Relaxed structures: PtCuO2

In PtCuO2, a fraction x of the Pt atoms was replaced by Pd. Every composition used one cell of 16 atoms with 4 of these sites, and the atoms and the lattice relaxed.

PtCuO2 (R-3m), relaxed in r2SCAN (VASP):
{"group": "R-3m", "cell": {"a": 2.905, "c": 18.108}, "sites": [["Cu", "3a", 0, 0, 0], ["O", "6c", 0, 0, 0.3922], ["Pt", "3b", 0, 0, 0.5]]}

PtCuO2 (R-3m), relaxed in PBEsol (GPAW):
{"group": "R-3m", "cell": {"a": 2.896, "c": 18.081}, "sites": [["Cu", "3a", 0, 0, 0], ["O", "6c", 0, 0, 0.3933], ["Pt", "3b", 0, 0, 0.5]]}

PdPtCu2O4 (P2/m), relaxed in r2SCAN (VASP):
{"group": "P2/m", "cell": {"a": 5.087, "b": 2.902, "c": 6.231, "beta": 105.61}, "sites": [["Cu", "1a", 0, 0, 0], ["Cu", "1e", 0.5, 0.5, 0], ["O", "2m", 0.3952, 0, 0.1787], ["O", "2n", 0.1114, 0.5, 0.8287], ["Pd", "1f", 0, 0.5, 0.5], ["Pt", "1g", 0.5, 0, 0.5]]}

PdPtCu2O4 (P2/m), relaxed in PBEsol (GPAW):
{"group": "P2/m", "cell": {"a": 5.06, "b": 2.898, "c": 6.232, "beta": 105.67}, "sites": [["Cu", "1a", 0, 0, 0], ["Cu", "1e", 0.5, 0.5, 0], ["O", "2m", 0.396, 0, 0.1822], ["O", "2n", 0.1113, 0.5, 0.8272], ["Pd", "1f", 0, 0.5, 0.5], ["Pt", "1g", 0.5, 0, 0.5]]}

PdCuO2 (R-3m), relaxed in PBEsol (GPAW):
{"group": "R-3m", "cell": {"a": 2.919, "c": 17.928}, "sites": [["Cu", "3a", 0, 0, 0], ["O", "6c", 0, 0, 0.3916], ["Pd", "3b", 0, 0, 0.5]]}
